Relaxed structures: Ga4Se3S

In Ga4Se3S, every Ga atom was replaced by Al or In. Each began in the structure of Ga4Se3S, and the atoms and the lattice relaxed within its symmetry.

Al4Se3S (P3m1), held on the lattice of Ga4Se3S, relaxed in PBE+D3(BJ) (GPAW):
{"group": "P3m1", "cell": {"a": 3.737, "c": 15.858}, "sites": [["Al", "1a", 0, 0, 0.1669], ["Al", "1a", 0, 0, 0.3281], ["Al", "1c", "2/3", "1/3", 0.6749], ["Al", "1c", "2/3", "1/3", 0.8363], ["S", "1a", 0, 0, 0.8977], ["Se", "1a", 0, 0, 0.6012], ["Se", "1c", "2/3", "1/3", 0.0932], ["Se", "1c", "2/3", "1/3", 0.4018]]}
